Relaxed structures: CdSnP2

Films of CdSnP2 with (110) faces were cut to different thicknesses. Each has the bulk's composition, and bare surfaces. The in-plane lattice was held at the bulk's, and all atoms relaxed.

The (110) surface of CdSnP2 (I-42d), 4.2 Å film, relaxed in r2SCAN (VASP):
8
Lattice="7.1568 0.0059 0 -2.2443 6.7959 0 0 0 15.1245" pbc="T T F"
P 3.795 2.426 6.08
P -0.898 5.81 6.519
Sn 5.75 3.433 7.102
Cd 3.528 0.236 7.315
Cd 2.406 3.634 7.81
Sn 6.872 0.035 8.023
P 0.224 2.412 8.605
P 2.673 5.824 9.044

The (110) surface of CdSnP2 (I-42d), 4.2 Å film, relaxed in PBEsol (VASP):
8
Lattice="7.1266 -0.009 0 -2.2489 6.7625 0 0 0 15.1245" pbc="T T F"
P 3.766 2.383 6.081
P -0.897 5.8 6.504
Sn 5.713 3.413 7.116
Cd 3.517 0.218 7.333
Cd 2.393 3.599 7.792
Sn 6.837 0.032 8.009
P 0.227 2.418 8.621
P 2.642 5.764 9.043

The (110) surface of CdSnP2 (I-42d), 4.2 Å film, relaxed in optB88-vdW (SIESTA):
8
Lattice="7.2825 -0.0171 0 -2.3056 6.908 0 0 0 15.1245" pbc="T T F"
P 3.836 2.434 6.035
P -0.94 5.931 6.447
Sn 5.854 3.464 7.077
Cd 3.601 0.222 7.322
Cd 2.448 3.676 7.802
Sn 7.007 0.01 8.047
P 0.212 2.477 8.677
P 2.683 5.888 9.09

The (110) surface of CdSnP2 (I-42d), 6.3 Å film, relaxed in r2SCAN (VASP):
12
Lattice="7.1568 0.0059 0 -2.2443 6.7959 0 0 0 17.2092" pbc="T T F"
P 3.653 2.565 6.178
P -1.153 5.893 6.404
Cd 3.419 0.133 6.854
Sn 5.789 3.445 6.863
P 0.236 2.459 8.52
Cd 2.755 3.185 8.605
Sn -2.131 6.714 8.605
P 2.652 5.804 8.69
Sn 3.462 0.223 10.346
Cd 5.861 3.514 10.355
P -1.044 6.044 10.805
P 3.625 2.528 11.031

The (110) surface of CdSnP2 (I-42d), 6.3 Å film, relaxed in PBEsol (VASP):
12
Lattice="7.1266 -0.009 0 -2.2489 6.7625 0 0 0 17.2092" pbc="T T F"
P 3.623 2.548 6.191
P -1.157 5.878 6.399
Cd 3.392 0.14 6.888
Sn 5.766 3.42 6.897
P 0.253 2.458 8.552
Cd 2.765 3.141 8.605
Sn -2.132 6.678 8.605
P 2.624 5.74 8.657
Sn 3.444 0.205 10.312
Cd 5.812 3.49 10.321
P -1.066 6.004 10.81
P 3.598 2.513 11.018

The (110) surface of CdSnP2 (I-42d), 6.3 Å film, relaxed in optB88-vdW (SIESTA):
12
Lattice="7.2825 -0.0171 0 -2.3056 6.908 0 0 0 17.2092" pbc="T T F"
P 3.694 2.615 6.13
P -1.199 6.022 6.333
Cd 3.481 0.139 6.821
Sn 5.915 3.48 6.813
P 0.252 2.518 8.551
Cd 2.834 3.196 8.605
Sn -2.189 6.824 8.605
P 2.665 5.86 8.659
Sn 3.533 0.182 10.396
Cd 5.939 3.542 10.388
P -1.117 6.136 10.877
P 3.656 2.562 11.079

The (110) surface of CdSnP2 (I-42d), 8.3 Å film, relaxed in r2SCAN (VASP):
16
Lattice="7.1568 0.0059 0 -2.2443 6.7959 0 0 0 19.2938" pbc="T T F"
P 3.673 2.6 6.117
P -1.14 5.892 6.398
Cd 3.388 0.218 6.912
Sn 5.753 3.472 6.982
Cd 2.64 3.328 8.399
Sn -2.164 6.727 8.538
P 0.19 2.466 8.62
P 2.609 5.899 8.667
P -0.969 5.896 10.627
P 3.768 2.469 10.673
Sn 1.415 6.73 10.756
Cd -0.939 3.325 10.895
Sn 2.175 3.469 12.312
Cd 6.966 0.221 12.382
P 2.439 5.895 12.896
P 0.094 2.597 13.176

The (110) surface of CdSnP2 (I-42d), 8.3 Å film, relaxed in PBEsol (VASP):
16
Lattice="7.1266 -0.009 0 -2.2489 6.7625 0 0 0 19.2938" pbc="T T F"
P 3.645 2.577 6.135
P -1.145 5.869 6.408
Cd 3.357 0.221 6.949
Sn 5.722 3.444 7.033
Cd 2.634 3.295 8.402
Sn -2.169 6.69 8.554
P 0.204 2.46 8.66
P 2.575 5.844 8.653
P 3.767 2.455 10.634
P -0.988 5.848 10.64
Sn 1.394 6.685 10.74
Cd -0.93 3.3 10.892
Cd 6.921 0.217 12.345
Sn 2.159 3.448 12.26
P 2.418 5.865 12.885
P 0.082 2.581 13.159

The (110) surface of CdSnP2 (I-42d), 8.3 Å film, relaxed in optB88-vdW (SIESTA):
16
Lattice="7.2825 -0.0171 0 -2.3056 6.908 0 0 0 19.2938" pbc="T T F"
P 3.714 2.634 6.043
P -1.187 6.015 6.312
Cd 3.452 0.215 6.868
Sn 5.866 3.505 6.928
Cd 2.681 3.355 8.363
Sn -2.225 6.831 8.523
P 0.194 2.514 8.642
P 2.619 5.958 8.634
P 3.836 2.506 10.651
P -1.023 5.967 10.66
Sn 1.416 6.822 10.771
Cd -0.96 3.363 10.931
Cd 7.093 0.206 12.426
Sn 2.225 3.513 12.366
P 2.454 6.006 12.982
P 0.073 2.642 13.251
